Crystal record: Sr5Ga2Bi (I4/mcm)

The starting structure is a calculated one from the Alexandria database (agm005927406).

Method
We optimised the atoms and lattice with plane-wave r2SCAN in our DFT code, keeping the symmetry. For comparison we relaxed it with PBEsol (our DFT code), the machine-learned potential PET-MAD-S 1.6 and the hybrid HSE06 (our DFT code).

Computing times, on virtual CPUs of a shared AMD EPYC server
Method | k-points | One run
r2SCAN (our DFT code) | 4×4×4 | 49 s on 2 CPUs
r2SCAN (VASP) | 4×4×4 | not given
PBEsol (our DFT code) | 4×4×4 | 88 s on 1 CPU
MGGAC (VASP) | 4×4×4 | not given
r2SCAN+rVV10 (VASP) | 4×4×4 | not given
HSE06 (our DFT code) | 4×4×4 | 61 s on 8 CPUs
PET-MAD-S 1.6 | n/a | under 1 s on 1 CPU
One run is the wall time to compute the 16-atom cell from scratch, at fixed geometry with those k-points, plus any analysis of its bands, orbitals and charges, which differs between methods.

HSE06 tends to make a metal's bands too wide and its moments too large, so a GGA is often nearer to measurement. The density of states is a broadened average over interpolated bands, and can be 20% or more from the value at the Fermi level itself.

Structure
The crystal is tetragonal (I4/mcm). Its primitive cell in POSCAR format:
Sr5Ga2Bi
1.0
4.2685 4.2685 7.8921
4.2685 -4.2685 7.8921
8.5369 0 0
Ga Sr Bi
4 10 2
Direct
0.891 0.109 0.391
0.109 0.891 0.609
0.391 0.609 0.109
0.609 0.391 0.891
0 0 0
0.5 0.5 0.5
0.8126 0.4651 0.0349
0.1874 0.5349 0.9651
0.3126 0.9651 0.1874
0.6874 0.0349 0.8126
0.4651 0.8126 0.6874
0.5349 0.1874 0.3126
0.9651 0.3126 0.5349
0.0349 0.6874 0.4651
0.25 0.25 0.75
0.75 0.75 0.25

Properties
Property | r2SCAN | PBEsol | PET-MAD-S 1.6 | HSE06
Formation energy (eV/atom) | −0.610 | −0.529 | −0.640 | −0.547
Bulk modulus (GPa) | n/a | 27 | 27 | 25
Density of states within 0.4 eV of E_F (states/eV per atom) | 0.79 | 0.83 | n/a | 0.69
Shear modulus (GPa) | n/a | 14 | 16 | 14

Stability
At 0 K, PBEsol finds no imaginary vibration at the zone centre.